Mg3Hf4Zr2N3 (P-1)

This crystal was modelled from MgZr2N (C2/m) by replacing 66.7% of the Zr by Hf in an ordered pattern.

Structure relaxed by PBEsol in our DFT code. Relaxed separately: the hybrid HSE06 (our DFT code), the machine-learned potential PET-OMAD-S and r2SCAN (our DFT code).

Computing times, on virtual CPUs of a shared Intel Xeon server
Method | k-points | One run
PBEsol (our DFT code) | 7×7×4 | 4.8 min on 2 CPUs
r2SCAN (our DFT code) | 7×7×4 | 2.8 min on 4 CPUs
OFR2 (VASP) | 7×7×4 | not given
HISS (our DFT code) | 7×7×4 | 3.8 min on 16 CPUs
HSE06 (our DFT code) | 7×7×4 | 3.6 min on 16 CPUs
PET-OMAD-S | n/a | under 1 s on 1 CPU
One run is the wall time to compute the 12-atom cell from scratch, at fixed geometry with those k-points, plus any analysis of its bands, orbitals and charges, which differs between methods.

HSE06 tends to make a metal's bands too wide and its moments too large, so a GGA is often nearer to measurement. The density of states is a broadened average over interpolated bands, and can be 20% or more from the value at the Fermi level itself.

The crystal is triclinic (P-1). Its primitive cell in POSCAR format:
Mg3Hf4Zr2N3
1.0
-1.3416 5.4056 -0.0002
-0.6702 2.7028 4.8274
7.8626 0.0207 0.0009
N Mg Zr Hf
3 3 2 4
Direct
0.5037 0.0037 0.4998
0.8333 0.3333 0.5
0.163 0.663 0.5002
0.9953 0.0023 0.999
0.3333 0.3333 0
0.6714 0.6644 0.001
0.2242 0.9977 0.6639
0.4424 0.669 0.3361
0.5541 0.3353 0.66
0.885 0.6667 0.6602
0.7817 0.9999 0.3398
0.1125 0.3314 0.34

Property | PBEsol | HSE06 | PET-OMAD-S | r2SCAN
Formation energy (eV/atom) | −0.939 | −0.906 | −0.981 | −0.946
Volume per atom (Å³) | 17.11 | 17.46 | 16.97 | 17.45
Bulk modulus (GPa) | 108 | n/a | 101 | n/a
Density of states within 0.4 eV of E_F (states/eV per atom) | 0.57 | 0.40 | n/a | 0.51
Shear modulus (GPa) | 43 | n/a | 61 | n/a
Debye temperature from elasticity (K) | 297 | n/a | 349 | n/a

It has no band gap in PBEsol, and the states at the Fermi level are mainly Hf d and Zr d. It has none in HISS or HSE06 either.

At 0 K, PBEsol finds no imaginary vibration at the zone centre.